Relaxed structures: InAlSb2

Biaxial strain was applied to InAlSb2 in the (0001) plane. Positive strain is tensile. Indices refer to the conventional cell of the ordered crystal (R3m). On the cubic axes of the simpler crystal in which Al and In aren't told apart, (0001) is of the type {111}. The atoms and the rest of the lattice relaxed, so that the only stress is the imposed one.

InAlSb2 (R3m), -0.75% biaxial strain in the (0001) plane, relaxed in PBEsol (VASP):
{"group": "R3m", "cell": {"a": 4.45, "c": 22.067}, "sites": [["Al", "3a", 0, 0, 0.9998], ["In", "3a", 0, 0, 0.501], ["Sb", "3a", 0, 0, 0.1205], ["Sb", "3a", 0, 0, 0.6287]]}

InAlSb2 (R3m), +0.75% biaxial strain in the (0001) plane, relaxed in PBEsol (VASP):
{"group": "R3m", "cell": {"a": 4.518, "c": 21.871}, "sites": [["Al", "3a", 0, 0, 0.9993], ["In", "3a", 0, 0, 0.5002], ["Sb", "3a", 0, 0, 0.1212], ["Sb", "3a", 0, 0, 0.6293]]}

InAlSb2 (R3m), +1.5% biaxial strain in the (0001) plane, relaxed in PBEsol (VASP):
{"group": "R3m", "cell": {"a": 4.551, "c": 21.777}, "sites": [["Al", "3a", 0, 0, 0.999], ["In", "3a", 0, 0, 0.4999], ["Sb", "3a", 0, 0, 0.1215], ["Sb", "3a", 0, 0, 0.6296]]}

InAlSb2 (R3m), +1.5% biaxial strain in the (0001) plane, other dimensions held, relaxed in PBEsol (VASP):
{"group": "R3m", "cell": {"a": 4.551, "c": 21.968}, "sites": [["Al", "3a", 0, 0, 0.9993], ["In", "3a", 0, 0, 0.5001], ["Sb", "3a", 0, 0, 0.1213], ["Sb", "3a", 0, 0, 0.6293]]}
